Relaxed structures: Cd4HgS5

In Cd4HgS5, every S atom was replaced by Se or Te. Each began in the structure of Cd4HgS5, and the atoms and the lattice relaxed within its symmetry.

Cd4HgSe5 (Imm2), held on the lattice of Cd4HgS5, relaxed in PBEsol:
{"group": "Imm2", "cell": {"a": 4.129, "b": 20.626, "c": 5.83}, "sites": [["Cd", "4d", 0, 0.2006, 0.9994], ["Cd", "4d", 0, 0.3996, 0.9996], ["Hg", "2a", 0, 0, 0.0013], ["Se", "2b", 0, 0.5, 0.2456], ["Se", "4d", 0, 0.1011, 0.2514], ["Se", "4d", 0, 0.3001, 0.2512]]}
